Computed properties of CuAl2B6 (C2/m)

This crystal was derived from FeAl2B6 (C2/m; itself made from AlB2 by substitution) by replacing Fe by Cu.

Structure relaxed by PBEsol in the program GPAW. Relaxed separately: the machine-learned potential MACE-MPA-0.

Computing times, on virtual CPUs of a shared server
Method | k-points | One run
PBEsol (GPAW) | 11×11×5 | 2.3 min on 4 CPUs
r2SCAN (GPAW) | 11×11×5 | 3.4 min on 8 CPUs
MACE-MPA-0 | n/a | under 1 s on 1 CPU
One run is the wall time to compute the 9-atom cell from scratch, at fixed geometry with those k-points, plus any analysis of its bands, orbitals and charges, which differs between methods.

A machine-learned potential finds that this structure, once disturbed, distorts and gains at least 8 meV per atom. The density of states is a broadened average over interpolated bands, and can be 20% or more from the value at the Fermi level itself.

Formation energy (eV/atom): PBEsol gives 0.028, MACE-MPA-0 gives 0.053
Volume per atom (Å³): PBEsol gives 8.41, MACE-MPA-0 gives 8.32
Bulk modulus (GPa): MACE-MPA-0 gives 189
Density of states at E_F (states/eV per atom): PBEsol gives 0.18

It has no band gap in PBEsol, and the states at the Fermi level are mainly Cu d and B p.

At 0 K, MACE-MPA-0 finds it unstable, with imaginary vibration at the zone centre (down to 36i cm⁻¹). In PBEsol it is unstable against its elements.

The crystal is monoclinic (C2/m). Its primitive cell in extended XYZ format, in Å:
9
Lattice="4.1327 -1.5027 -0.021 4.1327 1.5027 -0.021 -0.6904 0 6.1005" pbc="T T T"
B 7.364 0 3.674
B 2.691 0 4.366
B 1.636 0 5.749
B 5.939 0 0.31
B 4.884 0 1.693
B 0.211 0 2.384
Al 5.034 0 4.091
Al 2.541 0 1.967
Cu 0 0 0